NbVCSi (P4/mmm)

NbVCSi was built from HfTaCSi (P4/mmm; itself made from TaC by substitution) by replacing Hf by Nb, then replacing Ta by V.

How was it computed?
The geometry is from PBE (VASP, 520 eV cutoff) under symmetry constraints. Values from the machine-learned potential MACE-MPA-0 follow a separate relaxation.

Computing times, on virtual CPUs of a shared server
Method | k-points | One run
PBE (VASP) | 11×11×8 | 57 s on 1 CPU
MACE-MPA-0 | n/a | under 1 s on 1 CPU
One run is the wall time to compute the 4-atom cell from scratch, at fixed geometry with those k-points, plus any analysis of its bands, orbitals and charges, which differs between methods.

A machine-learned potential finds that this structure, once disturbed, distorts and gains at least 204 meV per atom. The density of states is a broadened average over interpolated bands, and can be 20% or more from the value at the Fermi level itself. The formation energy's elemental references include diamond-cubic C. The Fermi velocity is from interpolated bands, which at times puts it 10 to 20% too low.

What does the calculation predict?
Formation energy (eV/atom): PBE gives 0.024, MACE-MPA-0 gives −0.049
Volume per atom (Å³): PBE gives 13.01, MACE-MPA-0 gives 12.61
Bulk modulus (GPa): MACE-MPA-0 gives 177
Density of states at E_F (states/eV per atom): PBE gives 0.67
Mean Fermi velocity (10⁵ m/s): PBE gives 4.3

It has no band gap in PBE, and the states at the Fermi level are mainly V d and Nb d.

What is known of its stability?
At 0 K, MACE-MPA-0 finds it unstable, with imaginary vibration at the zone centre (down to 79i cm⁻¹). In PBE it is unstable against its elements.

Where are the atoms?
The crystal is tetragonal (P4/mmm). Its primitive cell in POSCAR format:
NbVCSi
1.0
3.2656 0 0
0 3.2656 0
0 0 4.8803
C Si Nb V
1 1 1 1
Direct
0 0 0.5
0.5 0.5 0
0.5 0.5 0.5
0 0 0